Computed properties of CrCo2 (Cm)

This crystal was built from CrIr2 (Cm) by replacing Ir by Co.

How was it computed?
The geometry is from PBEsol (420 eV cutoff) under symmetry constraints. Values from the machine-learned potential MACE-MPA-0 follow a separate relaxation.

Computing times, on virtual CPUs of a shared AMD EPYC server
Method | k-points | One run
PBEsol | 15×15×6 | 3.4 min on 4 CPUs
MACE-MPA-0 | n/a | under 1 s on 1 CPU
PBEsol+DMFT (w2dynamics) | 14×14×6 | not given
One run is the wall time to compute the 6-atom cell from scratch, at fixed geometry with those k-points, plus any analysis of its bands, orbitals and charges, which differs between methods. DMFT's k-points and times are for primitive cells, which can have fewer atoms, and one run covers its bands and all the iterations of its loop.

The density of states is a broadened average over interpolated bands, and can be 20% or more from the value at the Fermi level itself. Bulk CrCo2 was computed with parallel spins. At its relaxed geometry under PBEsol, one antiparallel start ends within 15 meV per magnetic atom, so the true order is left open.

Where are the atoms?
data_CrCo2
_symmetry_space_group_name_H-M 'Cm'
_symmetry_Int_Tables_number 8
_cell_length_a 8.971
_cell_length_b 2.447
_cell_length_c 5.797
_cell_angle_alpha 90
_cell_angle_beta 104.32
_cell_angle_gamma 90
loop_
_atom_site_label
_atom_site_fract_x
_atom_site_fract_y
_atom_site_fract_z
Cr1 0.0026 0 0.005
Cr2 0.329 0 0.6631
Co1 0.0516 0 0.6122
Co2 0.386 0 0.2771
Co3 0.665 0 0.3359
Co4 0.7238 0 0.9443

What does the calculation predict?
Property | PBEsol | MACE-MPA-0
Formation energy (eV/atom) | 0.051 | 0.089
Spin moment per atom (μB) | 0.14 | n/a
Volume per atom (Å³) | 10.28 | 10.74
Bulk modulus (GPa) | n/a | 213
Density of states at E_F (states/eV per atom) | 1.31 | n/a

It has no band gap in PBEsol, and the states at the Fermi level are mainly Co d and Cr d. r2SCAN in a DFT program has no result, as it relaxes the crystal to another structure. The hybrid HSE06 in a DFT program has no result, as its electronic state failed the program's own checks. Dynamical mean-field theory (PBEsol+DMFT in w2dynamics; U = 7.3 eV and J = 0.88 eV on Co d; U = 4.5 eV and J = 0.7 eV on Cr d) describes the paramagnet at 600 K. Such results depend on U and J. The paramagnet is a Fermi liquid. It has a mass enhancement of 1.5 and no large unscreened d moment.

What is known of its stability?
At 0 K, MACE-MPA-0 finds no imaginary vibration in a supercell of 48 atoms. In PBEsol it is unstable against its elements.